Relaxed structures: TiMo3C2N2

The amount of O in TiMo3C2N2 was varied, by putting it in place of one C atom in cells of 32 and 16 atoms. In each cell the atoms and the lattice relaxed.

TiMo3C2N2 (P-3m1), relaxed in r2SCAN (VASP):
{"group": "P-3m1", "cell": {"a": 2.901, "c": 11.22}, "sites": [["C", "2d", "1/3", "2/3", 0.1275], ["Mo", "1b", 0, 0, 0.5], ["Mo", "2c", 0, 0, 0.2478], ["N", "2d", "1/3", "2/3", 0.3712], ["Ti", "1a", 0, 0, 0]]}

O substituting for C in TiMo3C2N2 (P-3m1), 12.5% O, relaxed in r2SCAN (VASP):
{"group": "P3m1", "cell": {"a": 5.787, "c": 11.26}, "sites": [["C", "1b", "1/3", "2/3", 0.1281], ["C", "3d", 0.3324, 0.1662, 0.1276], ["C", "3d", 0.5005, 0.001, 0.8714], ["Mo", "1c", "2/3", "1/3", 0.2466], ["Mo", "1c", "2/3", "1/3", 0.4964], ["Mo", "1c", "2/3", "1/3", 0.7499], ["Mo", "3d", 0.1569, 0.3137, 0.4998], ["Mo", "3d", 0.1674, 0.3348, 0.2476], ["Mo", "3d", 0.1702, 0.3404, 0.7511], ["N", "1a", 0, 0, 0.6359], ["N", "1b", "1/3", "2/3", 0.377], ["N", "3d", 0.0056, 0.5028, 0.6275], ["N", "3d", 0.3333, 0.1667, 0.3703], ["O", "1a", 0, 0, 0.8787], ["Ti", "1c", "2/3", "1/3", 0.999], ["Ti", "3d", 0.1672, 0.3344, 0.0007]]}

O substituting for C in TiMo3C2N2 (P-3m1), 12.5% O, relaxed in PBEsol (VASP):
{"group": "P3m1", "cell": {"a": 5.737, "c": 11.205}, "sites": [["C", "1b", "1/3", "2/3", 0.1283], ["C", "3d", 0.3328, 0.1664, 0.1281], ["C", "3d", 0.5003, 0.0005, 0.8712], ["Mo", "1c", "2/3", "1/3", 0.2479], ["Mo", "1c", "2/3", "1/3", 0.4977], ["Mo", "1c", "2/3", "1/3", 0.7497], ["Mo", "3d", 0.1629, 0.3257, 0.4997], ["Mo", "3d", 0.167, 0.334, 0.2485], ["Mo", "3d", 0.1691, 0.3382, 0.7504], ["N", "1a", 0, 0, 0.6319], ["N", "1b", "1/3", "2/3", 0.3742], ["N", "3d", 0.0044, 0.5022, 0.628], ["N", "3d", 0.3337, 0.1669, 0.3716], ["O", "1a", 0, 0, 0.8764], ["Ti", "1c", "2/3", "1/3", 0.9992], ["Ti", "3d", 0.1671, 0.3343, 0.0007]]}

O substituting for C in TiMo3C2N2 (P-3m1), 25% O, relaxed in r2SCAN (VASP):
16
Lattice="2.8857 0 0 -1.4429 2.4991 0 0 0 22.6944" pbc="T T T"
C 0 1.666 1.42
Mo 0 0 2.764
N 0 1.666 4.171
Mo 0 0 5.594
N 1.443 0.833 7.084
Mo 0 0 8.385
O 1.443 0.833 10.154
Ti 0 0 11.422
C 0 1.666 12.835
Mo 0 0 14.194
N 0 1.666 15.576
Mo 0 0 17.042
N 1.443 0.833 18.486
Mo 0 0 19.879
C 1.443 0.833 21.229
Ti 0 0 22.668

O substituting for C in TiMo3C2N2 (P-3m1), 25% O, relaxed in PBEsol (VASP):
16
Lattice="2.862 0 0 -1.431 2.4785 0 0 0 22.5587" pbc="T T T"
C 0 1.652 1.423
Mo 0 0 2.765
N 0 1.652 4.164
Mo 0 0 5.574
N 1.431 0.826 7.05
Mo 0 0 8.349
O 1.431 0.826 10.049
Ti 0 0 11.341
C 0 1.652 12.755
Mo 0 0 14.11
N 0 1.652 15.486
Mo 0 0 16.934
N 1.431 0.826 18.365
Mo 0 0 19.75
C 1.431 0.826 21.097
Ti 0 0 22.536
